Crystal record: CaScZnGa (F-43m)

The starting structure is a calculated one from the Alexandria database (agm001359965).

Structure relaxed by r2SCAN in our DFT code. Relaxed separately: PBEsol (our DFT code).

Computing times, on virtual CPUs of a shared AMD EPYC server
Method | k-points | One run
r2SCAN (our DFT code) | 10×10×10 | 27 s on 1 CPU
PBEsol (our DFT code) | 10×10×10 | 18 s on 1 CPU
r2SCAN+SOC (VASP) | 10×10×10 | not given
SCAN+rVV10 (VASP) | 10×10×10 | not given
TPSS (VASP) | 10×10×10 | not given
HSE06 (our DFT code) | 8×8×8 | 41 s on 4 CPUs
One run is the wall time to compute the 4-atom cell from scratch, at fixed geometry with those k-points, plus any analysis of its bands, orbitals and charges, which differs between methods.

The plasma energy is the unscreened one, from the bands' slopes on the Fermi surface, which was sampled on a fine grid of its own, and not on the k-mesh. It is not the plasmon's energy, which is shifted by transitions between bands. Among metals that have been measured, Drude fits to optical data mostly come within 10% of such values for simple and noble metals. They are up to about 40% lower for transition metals and their compounds, and lower still for strongly correlated ones. The resistivity is only the part that phonons cause in a perfect, ordered crystal, by the Boltzmann equation with harmonic phonons and no thermal expansion. ABINIT's is scaled to our DFT code's PBEsol plasma energy. In tests, half of 74 compounds measured 1.1 to 2 times r2SCAN's value, or 1.2 to 2.1 times PBEsol's, in part from their defects. A quarter measured more, carbides often several times as much, and a few about a third less than was computed.

Property | r2SCAN | PBEsol
Formation energy (eV/atom) | −0.411 | −0.381
Volume per atom (Å³) | 21.04 | 20.46
Resistivity from phonons at 300 K (mean over directions), in μΩ cm | 24.2 | 25.0
Drude plasma energy (mean over directions), in eV | 4.14 | 3.83

It has no band gap in r2SCAN. It has none in HSE06 either.

At 0 K, r2SCAN finds no imaginary vibration in a supercell of 108 atoms.

data_CaScZnGa
_symmetry_space_group_name_H-M 'F-43m'
_symmetry_Int_Tables_number 216
_cell_length_a 6.957
_cell_length_b 6.957
_cell_length_c 6.957
_cell_angle_alpha 90
_cell_angle_beta 90
_cell_angle_gamma 90
loop_
_atom_site_label
_atom_site_fract_x
_atom_site_fract_y
_atom_site_fract_z
Ca1 0 0 0
Sc1 0 0 0.5
Zn1 0.25 0.25 0.25
Ga1 0.25 0.25 0.75